Relaxed structures: TaNbW5Mo

In TaNbW5Mo, every Nb atom was replaced by Al or Ti. Each began in the structure of TaNbW5Mo, and the atoms and the lattice relaxed within its symmetry.

TaNbW5Mo (R3m), relaxed in LDA (SIESTA):
{"group": "R3m", "cell": {"a": 4.469, "c": 21.872}, "sites": [["Mo", "3a", 0, 0, 0.5004], ["Nb", "3a", 0, 0, 0.75], ["Ta", "3a", 0, 0, 0.9996], ["W", "3a", 0, 0, 0.127], ["W", "3a", 0, 0, 0.2501], ["W", "3a", 0, 0, 0.3752], ["W", "3a", 0, 0, 0.623], ["W", "3a", 0, 0, 0.8748]]}

TaAlW5Mo (R3m), relaxed in PBEsol (GPAW):
{"group": "R3m", "cell": {"a": 4.466, "c": 21.859}, "sites": [["Al", "3a", 0, 0, 0.7489], ["Mo", "3a", 0, 0, 0.4981], ["Ta", "3a", 0, 0, 0.003], ["W", "3a", 0, 0, 0.1283], ["W", "3a", 0, 0, 0.2501], ["W", "3a", 0, 0, 0.3743], ["W", "3a", 0, 0, 0.6221], ["W", "3a", 0, 0, 0.8752]]}

TaAlW5Mo (R3m), relaxed in LDA (SIESTA):
{"group": "R3m", "cell": {"a": 4.439, "c": 21.706}, "sites": [["Al", "3a", 0, 0, 0.7489], ["Mo", "3a", 0, 0, 0.498], ["Ta", "3a", 0, 0, 0.0031], ["W", "3a", 0, 0, 0.1281], ["W", "3a", 0, 0, 0.2501], ["W", "3a", 0, 0, 0.3742], ["W", "3a", 0, 0, 0.6223], ["W", "3a", 0, 0, 0.8753]]}

TaTiW5Mo (R3m), relaxed in PBEsol (GPAW):
{"group": "R3m", "cell": {"a": 4.473, "c": 21.866}, "sites": [["Mo", "3a", 0, 0, 0.4993], ["Ta", "3a", 0, 0, 0.001], ["Ti", "3a", 0, 0, 0.7497], ["W", "3a", 0, 0, 0.1272], ["W", "3a", 0, 0, 0.2501], ["W", "3a", 0, 0, 0.3756], ["W", "3a", 0, 0, 0.6227], ["W", "3a", 0, 0, 0.8744]]}

TaTiW5Mo (R3m), relaxed in LDA (SIESTA):
{"group": "R3m", "cell": {"a": 4.443, "c": 21.731}, "sites": [["Mo", "3a", 0, 0, 0.4992], ["Ta", "3a", 0, 0, 0.001], ["Ti", "3a", 0, 0, 0.7498], ["W", "3a", 0, 0, 0.1269], ["W", "3a", 0, 0, 0.2501], ["W", "3a", 0, 0, 0.3756], ["W", "3a", 0, 0, 0.623], ["W", "3a", 0, 0, 0.8745]]}
